Relaxed structures: Mn4Co3

In Mn4Co3, one Mn atom in 16 (next to 6 Co and 2 Mn) was replaced by Mg, Cr or Cd. All runs used one cell of 28 atoms, in which the atoms and the lattice relaxed.

Mg substituting for Mn (next to 6 Co and 2 Mn) in Mn4Co3 (R-3), 1 in 16, spin-polarized, relaxed in r2SCAN:
{"group": "R-3", "cell": {"a": 10.798, "c": 9.98}, "sites": [["Co", "18f", 0.0473, 0.2333, 0.4129], ["Co", "18f", 0.0498, 0.2417, 0.9112], ["Mg", "3a", 0, 0, 0], ["Mn", "3b", 0, 0, 0.5], ["Mn", "6c", 0, 0, 0.2512], ["Mn", "18f", 0.0485, 0.2452, 0.6648], ["Mn", "18f", 0.0515, 0.2453, 0.1621]]}

Mg substituting for Mn (next to 6 Co and 2 Mn) in Mn4Co3 (R-3), 1 in 16, spin-polarized, relaxed in PBEsol (doubtful):
{"group": "R-3", "cell": {"a": 10.549, "c": 9.787}, "sites": [["Co", "18f", 0.0477, 0.2374, 0.4166], ["Co", "18f", 0.0495, 0.2439, 0.9137], ["Mg", "3a", 0, 0, 0], ["Mn", "3b", 0, 0, 0.5], ["Mn", "6c", 0, 0, 0.2614], ["Mn", "18f", 0.0481, 0.2397, 0.6667], ["Mn", "18f", 0.0492, 0.2376, 0.1652]]}

Cr substituting for Mn (next to 6 Co and 2 Mn) in Mn4Co3 (R-3), 1 in 16, spin-polarized, relaxed in r2SCAN (doubtful):
{"group": "R-3", "cell": {"a": 10.826, "c": 9.946}, "sites": [["Co", "18f", 0.0476, 0.2349, 0.4131], ["Co", "18f", 0.0476, 0.2323, 0.9143], ["Cr", "3a", 0, 0, 0], ["Mn", "3b", 0, 0, 0.5], ["Mn", "6c", 0, 0, 0.2391], ["Mn", "18f", 0.0489, 0.2434, 0.6646], ["Mn", "18f", 0.0505, 0.2486, 0.1656]]}

Cr substituting for Mn (next to 6 Co and 2 Mn) in Mn4Co3 (R-3), 1 in 16, spin-polarized, relaxed in PBEsol (doubtful):
{"group": "R-3", "cell": {"a": 10.535, "c": 9.731}, "sites": [["Co", "18f", 0.0476, 0.2377, 0.4161], ["Co", "18f", 0.0481, 0.2371, 0.9165], ["Cr", "3a", 0, 0, 0], ["Mn", "3b", 0, 0, 0.5], ["Mn", "6c", 0, 0, 0.2479], ["Mn", "18f", 0.0478, 0.2387, 0.6664], ["Mn", "18f", 0.0483, 0.239, 0.1662]]}

Cd substituting for Mn (next to 6 Co and 2 Mn) in Mn4Co3 (R-3), 1 in 16, spin-polarized, relaxed in r2SCAN:
{"group": "R-3", "cell": {"a": 10.87, "c": 10.052}, "sites": [["Cd", "3a", 0, 0, 0], ["Co", "18f", 0.0468, 0.2329, 0.413], ["Co", "18f", 0.0502, 0.2406, 0.9127], ["Mn", "3b", 0, 0, 0.5], ["Mn", "6c", 0, 0, 0.254], ["Mn", "18f", 0.0479, 0.2449, 0.6645], ["Mn", "18f", 0.0526, 0.248, 0.165]]}

Cd substituting for Mn (next to 6 Co and 2 Mn) in Mn4Co3 (R-3), 1 in 16, spin-polarized, relaxed in PBEsol (doubtful):
{"group": "R-3", "cell": {"a": 10.59, "c": 9.829}, "sites": [["Cd", "3a", 0, 0, 0], ["Co", "18f", 0.0475, 0.2371, 0.4163], ["Co", "18f", 0.0504, 0.2478, 0.9126], ["Mn", "3b", 0, 0, 0.5], ["Mn", "6c", 0, 0, 0.2648], ["Mn", "18f", 0.0474, 0.2394, 0.6659], ["Mn", "18f", 0.0498, 0.2381, 0.1649]]}
